Relaxed structures: BaMoO4

Films of BaMoO4 with (001) faces were cut to different thicknesses. Each has the bulk's composition, and bare surfaces. The in-plane lattice was held at the bulk's, and all atoms relaxed.

BaMoO4 (I41/a), relaxed in r2SCAN+rVV10:
{"group": "I4_1/a", "origin": 2, "cell": {"a": 5.587, "c": 12.652}, "sites": [["Ba", "4b", 0, 0.25, 0.625], ["Mo", "4a", 0, 0.25, 0.125], ["O", "16f", 0.1235, 0.4821, 0.2033]]}

The (001) surface of BaMoO4 (I41/a), 6.3 Å film, relaxed in HSE06:
12
Lattice="5.6212 0 0 0 5.6212 0 0 0 18.1367" pbc="T T F"
O 4.841 1.626 6.598
O 0.78 3.995 6.598
Ba 2.811 0 7.51
Mo 0 2.811 7.6
O 1.3 1.994 8.519
O 4.321 3.627 8.519
O 4.321 0.816 9.618
O 1.3 4.805 9.618
Mo 0 0 10.537
Ba 2.811 2.811 10.627
O 0.78 1.184 11.538
O 4.841 4.437 11.538

The (001) surface of BaMoO4 (I41/a), 6.3 Å film, relaxed in PBEsol:
12
Lattice="5.5746 0 0 0 5.5746 0 0 0 18.1367" pbc="T T F"
O 4.771 1.623 6.639
O 0.803 3.952 6.639
Ba 2.787 0 7.512
Mo 0 2.787 7.669
O 1.299 1.92 8.577
O 4.276 3.654 8.577
O 4.276 0.867 9.559
O 1.299 4.708 9.559
Mo 0 0 10.468
Ba 2.787 2.787 10.624
O 0.803 1.164 11.497
O 4.771 4.41 11.497

The (001) surface of BaMoO4 (I41/a), 6.3 Å film, relaxed in r2SCAN:
12
Lattice="5.616 0 0 0 5.616 0 0 0 18.1367" pbc="T T F"
O 4.83 1.628 6.62
O 0.786 3.988 6.62
Ba 2.808 0 7.487
Mo 0 2.808 7.644
O 1.305 1.966 8.56
O 4.312 3.65 8.56
O 4.312 0.842 9.577
O 1.305 4.774 9.577
Mo 0 0 10.493
Ba 2.808 2.808 10.649
O 0.786 1.18 11.517
O 4.83 4.436 11.517

The (001) surface of BaMoO4 (I41/a), 6.3 Å film, relaxed in r2SCAN+rVV10:
12
Lattice="5.5873 0 0 0 5.5873 0 0 0 18.1367" pbc="T T F"
O 4.803 1.619 6.634
O 0.784 3.968 6.634
Ba 2.794 0 7.481
Mo 0 2.794 7.666
O 1.301 1.943 8.578
O 4.286 3.645 8.578
O 4.286 0.851 9.558
O 1.301 4.736 9.558
Mo 0 0 10.471
Ba 2.794 2.794 10.656
O 0.784 1.174 11.502
O 4.803 4.413 11.502

The (001) surface of BaMoO4 (I41/a), 9.5 Å film, relaxed in HSE06:
18
Lattice="5.6212 0 0 0 5.6212 0 0 0 21.2953" pbc="T T F"
O 4.848 1.6 6.549
O 0.774 4.021 6.549
Ba 2.811 0 7.501
Mo 0 2.811 7.53
O 1.299 2.033 8.471
O 4.322 3.588 8.471
O 4.33 0.693 9.671
O 1.291 4.929 9.671
Mo 0 0 10.648
Ba 2.811 2.811 10.648
O 0.693 1.291 11.624
O 4.929 4.33 11.624
O 3.588 1.299 12.825
O 2.033 4.322 12.825
Mo 2.811 0 13.765
Ba 0 2.811 13.794
O 1.6 0.774 14.747
O 4.021 4.848 14.747

The (001) surface of BaMoO4 (I41/a), 9.5 Å film, relaxed in PBEsol:
18
Lattice="5.5746 0 0 0 5.5746 0 0 0 21.2953" pbc="T T F"
O 4.787 1.581 6.597
O 0.788 3.994 6.597
Ba 2.787 0 7.535
Mo 0 2.787 7.597
O 1.304 1.981 8.534
O 4.271 3.594 8.534
O 4.29 0.724 9.658
O 1.285 4.85 9.658
Mo 0 0 10.648
Ba 2.787 2.787 10.648
O 0.724 1.285 11.638
O 4.85 4.29 11.638
O 3.594 1.304 12.761
O 1.981 4.271 12.761
Mo 2.787 0 13.698
Ba 0 2.787 13.76
O 1.581 0.788 14.699
O 3.994 4.787 14.699

The (001) surface of BaMoO4 (I41/a), 9.5 Å film, relaxed in r2SCAN:
18
Lattice="5.616 0 0 0 5.616 0 0 0 21.2953" pbc="T T F"
O 4.844 1.591 6.566
O 0.772 4.025 6.566
Ba 2.808 0 7.497
Mo 0 2.808 7.564
O 1.308 2.018 8.504
O 4.308 3.598 8.504
O 4.326 0.71 9.657
O 1.29 4.906 9.657
Mo 0 0 10.648
Ba 2.808 2.808 10.648
O 0.71 1.29 11.638
O 4.906 4.326 11.638
O 3.598 1.308 12.791
O 2.018 4.308 12.791
Mo 2.808 0 13.732
Ba 0 2.808 13.798
O 1.591 0.772 14.729
O 4.025 4.844 14.729

The (001) surface of BaMoO4 (I41/a), 9.5 Å film, relaxed in r2SCAN+rVV10:
18
Lattice="5.5873 0 0 0 5.5873 0 0 0 21.2953" pbc="T T F"
O 4.818 1.579 6.588
O 0.769 4.008 6.588
Ba 2.794 0 7.506
Mo 0 2.794 7.59
O 1.306 1.999 8.528
O 4.282 3.588 8.528
O 4.304 0.718 9.654
O 1.283 4.87 9.654
Mo 0 0 10.648
Ba 2.794 2.794 10.648
O 0.718 1.283 11.641
O 4.87 4.304 11.641
O 3.588 1.306 12.768
O 1.999 4.282 12.768
Mo 2.794 0 13.706
Ba 0 2.794 13.79
O 1.579 0.769 14.708
O 4.008 4.818 14.708

The (001) surface of BaMoO4 (I41/a), 12.6 Å film, relaxed in HSE06:
24
Lattice="5.6212 0 0 0 5.6212 0 0 0 24.4539" pbc="T T F"
O 4.848 1.603 6.535
O 0.774 4.018 6.535
Ba 2.811 0 7.477
Mo 0 2.811 7.519
O 1.297 2.03 8.461
O 4.325 3.591 8.461
O 4.312 0.693 9.635
O 1.31 4.928 9.635
Mo 0 0 10.595
Ba 2.811 2.811 10.634
O 0.663 1.287 11.587
O 4.958 4.334 11.587
O 3.473 1.287 12.867
O 2.148 4.334 12.867
Ba 0 2.811 13.82
Mo 2.811 0 13.859
O 1.501 0.693 14.818
O 4.12 4.928 14.818
O 4.107 2.03 15.993
O 1.514 3.591 15.993
Mo 2.811 2.811 16.935
Ba 0 0 16.977
O 2.037 1.603 17.919
O 3.584 4.018 17.919

The (001) surface of BaMoO4 (I41/a), 12.6 Å film, relaxed in PBEsol:
24
Lattice="5.5746 0 0 0 5.5746 0 0 0 24.4539" pbc="T T F"
O 4.785 1.588 6.611
O 0.79 3.987 6.611
Ba 2.787 0 7.529
Mo 0 2.787 7.618
O 1.299 1.973 8.556
O 4.276 3.601 8.556
O 4.267 0.73 9.635
O 1.308 4.844 9.635
Mo 0 0 10.598
Ba 2.787 2.787 10.666
O 0.688 1.28 11.608
O 4.887 4.295 11.608
O 3.475 1.28 12.846
O 2.099 4.295 12.846
Ba 0 2.787 13.788
Mo 2.787 0 13.856
O 1.479 0.73 14.818
O 4.095 4.844 14.818
O 4.086 1.973 15.898
O 1.488 3.601 15.898
Mo 2.787 2.787 16.836
Ba 0 0 16.925
O 1.997 1.588 17.842
O 3.577 3.987 17.842

The (001) surface of BaMoO4 (I41/a), 12.6 Å film, relaxed in r2SCAN:
24
Lattice="5.616 0 0 0 5.616 0 0 0 24.4539" pbc="T T F"
O 4.842 1.597 6.564
O 0.774 4.019 6.564
Ba 2.808 0 7.475
Mo 0 2.808 7.567
O 1.304 2.012 8.508
O 4.312 3.604 8.508
O 4.306 0.715 9.62
O 1.31 4.901 9.62
Mo 0 0 10.587
Ba 2.808 2.808 10.651
O 0.678 1.286 11.594
O 4.938 4.33 11.594
O 3.486 1.286 12.86
O 2.13 4.33 12.86
Ba 0 2.808 13.802
Mo 2.808 0 13.867
O 1.498 0.715 14.833
O 4.118 4.901 14.833
O 4.112 2.012 15.945
O 1.504 3.604 15.945
Mo 2.808 2.808 16.887
Ba 0 0 16.978
O 2.034 1.597 17.89
O 3.582 4.019 17.89

The (001) surface of BaMoO4 (I41/a), 12.6 Å film, relaxed in r2SCAN+rVV10:
24
Lattice="5.5873 0 0 0 5.5873 0 0 0 24.4539" pbc="T T F"
O 4.816 1.587 6.6
O 0.771 4.001 6.6
Ba 2.794 0 7.495
Mo 0 2.794 7.609
O 1.301 1.991 8.548
O 4.286 3.596 8.548
O 4.283 0.726 9.626
O 1.304 4.861 9.626
Mo 0 0 10.593
Ba 2.794 2.794 10.668
O 0.685 1.278 11.603
O 4.902 4.309 11.603
O 3.479 1.278 12.851
O 2.108 4.309 12.851
Ba 0 2.794 13.786
Mo 2.794 0 13.861
O 1.489 0.726 14.828
O 4.098 4.861 14.828
O 4.095 1.991 15.906
O 1.492 3.596 15.906
Mo 2.794 2.794 16.845
Ba 0 0 16.959
O 2.022 1.587 17.854
O 3.565 4.001 17.854
